Relaxed structures: YRh

Hydrostatic pressure was applied to YRh. The atoms and the lattice relaxed at each pressure.

YRh (Pm-3m), relaxed in PBE (ABINIT):
{"group": "Pm-3m", "cell": {"a": 3.434}, "sites": [["Rh", "1a", 0, 0, 0], ["Y", "1b", 0.5, 0.5, 0.5]]}

YRh (Pm-3m), relaxed in PW91 (SIESTA):
{"group": "Pm-3m", "cell": {"a": 3.428}, "sites": [["Rh", "1a", 0, 0, 0], ["Y", "1b", 0.5, 0.5, 0.5]]}

YRh (Pm-3m), at 2 GPa, relaxed in PBE (ABINIT):
{"group": "Pm-3m", "cell": {"a": 3.413}, "sites": [["Rh", "1a", 0, 0, 0], ["Y", "1b", 0.5, 0.5, 0.5]]}

YRh (Pm-3m), at 2 GPa, relaxed in LDA (VASP):
{"group": "Pm-3m", "cell": {"a": 3.336}, "sites": [["Rh", "1a", 0, 0, 0], ["Y", "1b", 0.5, 0.5, 0.5]]}

YRh (Pm-3m), at 2 GPa, relaxed in r2SCAN (VASP):
{"group": "Pm-3m", "cell": {"a": 3.399}, "sites": [["Rh", "1a", 0, 0, 0], ["Y", "1b", 0.5, 0.5, 0.5]]}

YRh (Pm-3m), at 2 GPa, relaxed in PW91 (SIESTA):
{"group": "Pm-3m", "cell": {"a": 3.41}, "sites": [["Rh", "1a", 0, 0, 0], ["Y", "1b", 0.5, 0.5, 0.5]]}

YRh (Pm-3m), at 4 GPa, relaxed in PBE (ABINIT):
{"group": "Pm-3m", "cell": {"a": 3.395}, "sites": [["Rh", "1a", 0, 0, 0], ["Y", "1b", 0.5, 0.5, 0.5]]}

YRh (Pm-3m), at 4 GPa, relaxed in LDA (VASP):
{"group": "Pm-3m", "cell": {"a": 3.321}, "sites": [["Rh", "1a", 0, 0, 0], ["Y", "1b", 0.5, 0.5, 0.5]]}

YRh (Pm-3m), at 4 GPa, relaxed in r2SCAN (VASP):
{"group": "Pm-3m", "cell": {"a": 3.382}, "sites": [["Rh", "1a", 0, 0, 0], ["Y", "1b", 0.5, 0.5, 0.5]]}

YRh (Pm-3m), at 4 GPa, relaxed in PW91 (SIESTA):
{"group": "Pm-3m", "cell": {"a": 3.391}, "sites": [["Rh", "1a", 0, 0, 0], ["Y", "1b", 0.5, 0.5, 0.5]]}

YRh (Pm-3m), at 8 GPa, relaxed in PBE (ABINIT):
{"group": "Pm-3m", "cell": {"a": 3.361}, "sites": [["Rh", "1a", 0, 0, 0], ["Y", "1b", 0.5, 0.5, 0.5]]}

YRh (Pm-3m), at 8 GPa, relaxed in LDA (VASP):
{"group": "Pm-3m", "cell": {"a": 3.293}, "sites": [["Rh", "1a", 0, 0, 0], ["Y", "1b", 0.5, 0.5, 0.5]]}

YRh (Pm-3m), at 8 GPa, relaxed in r2SCAN (VASP):
{"group": "Pm-3m", "cell": {"a": 3.35}, "sites": [["Rh", "1a", 0, 0, 0], ["Y", "1b", 0.5, 0.5, 0.5]]}

YRh (Pm-3m), at 8 GPa, relaxed in PW91 (SIESTA):
{"group": "Pm-3m", "cell": {"a": 3.359}, "sites": [["Rh", "1a", 0, 0, 0], ["Y", "1b", 0.5, 0.5, 0.5]]}
